Triclinic Pd4Se2Te5S from first principles

This crystal was built from Pd2SeS3 (P21; itself made from PdS2 by substitution) by replacing 83.3% of the S by Te in an ordered pattern.

Structure relaxed by rVV10 in our DFT code.

Computing times, on virtual CPUs of a shared AMD EPYC server
Method | k-points | One run
rVV10 (our DFT code) | 5×5×4 | 3.3 min on 1 CPU
MS-PBEl (VASP) | 5×5×4 | not given
r2SCAN+rVV10 (VASP) | 5×5×4 | not given
HSE06 (our DFT code) | 3×3×2 | 1.9 min on 2 CPUs
HISS (our DFT code) | 3×3×2 | 2.2 min on 2 CPUs
One run is the wall time to compute the 12-atom cell from scratch, at fixed geometry with those k-points, plus any analysis of its bands, orbitals and charges, which differs between methods.

The cell's proportions changed by 34% as it relaxed. The formation energy's elemental references include the S8 molecule. The density of states is a broadened average over interpolated bands, and can be 20% or more from the value at the Fermi level itself. The geometry comes from the rVV10 functional, which tends to make lattice constants too large, by up to about 3%.

data_Pd4Se2Te5S
_symmetry_space_group_name_H-M 'P1'
_symmetry_Int_Tables_number 1
_cell_length_a 6.538
_cell_length_b 6.601
_cell_length_c 6.641
_cell_angle_alpha 90.02
_cell_angle_beta 90.15
_cell_angle_gamma 90.3
loop_
_atom_site_label
_atom_site_fract_x
_atom_site_fract_y
_atom_site_fract_z
Te1 0.8819 0.871 0.6217
Te2 0.1219 0.1327 0.1199
Te3 0.6171 0.364 0.3913
Te4 0.3713 0.6214 0.8712
Te5 0.6205 0.872 0.1226
S1 0.3879 0.1419 0.6055
Se1 0.8819 0.3637 0.8829
Se2 0.1145 0.6335 0.3845
Pd1 0.4901 0.758 0.5001
Pd2 0.503 0.2472 0.9888
Pd3 0.0121 0.2532 0.5069
Pd4 0.9979 0.7415 0.0045

Property | rVV10
Formation energy (eV/atom) | −0.246
Volume per atom (Å³) | 23.89
Density of states within 0.4 eV of E_F (states/eV per atom) | 0.61

It has no band gap in rVV10, and the states at the Fermi level are mainly Te p and Pd d.